Crystal record: Nb2BO (R-3m)

Nb2BO was built from Nb2CO (R-3m; itself made from TiN by substitution) by replacing C by B.

Method
VASP relaxed the cell in PBE, with PBE PAW potentials (B, O, Nb_sv), a 520 eV cutoff, Gaussian smearing of 0.1 eV. That geometry also served for LAK (VASP). A copy was also relaxed with the machine-learned potential MACE-MPA-0.

Computing times, on virtual CPUs of a shared server
Method | k-points | One run
PBE (VASP) | 14×14×14 | 3 min on 1 CPU
LAK (VASP) | 14×14×14 | 6.3 min on 2 CPUs
MACE-MPA-0 | n/a | under 1 s on 1 CPU
One run is the wall time to compute the 4-atom cell from scratch, at fixed geometry with those k-points, plus any analysis of its bands, orbitals and charges, which differs between methods.

The density of states is a broadened average over interpolated bands, and can be 20% or more from the value at the Fermi level itself. The Fermi velocity is from interpolated bands, which at times puts it 10 to 20% too low.

Structure
{"space_group": "R-3m (No. 166, hexagonal axes)", "abc_angstrom": [3.198, 3.198, 16.2], "angles": [90, 90, 120], "sites": [["B", "3a", 0, 0, 0], ["O", "3b", 0, 0, 0.5], ["Nb", "6c", 0, 0, 0.2592]]}

Properties
Property | PBE | MACE-MPA-0 | LAK
Formation energy (eV/atom) | −1.172 | −1.161 | n/a
Volume per atom (Å³) | 11.96 | 11.79 | n/a
Bulk modulus (GPa) | n/a | 237 | n/a
Density of states at E_F (states/eV per atom) | 0.29 | n/a | 0.26
Mean Fermi velocity (10⁵ m/s) | 7.0 | n/a | 7.7

It has no band gap in PBE, and the states at the Fermi level are mainly Nb d.

Stability
At 0 K, MACE-MPA-0 finds no imaginary vibration in a supercell of 16 atoms.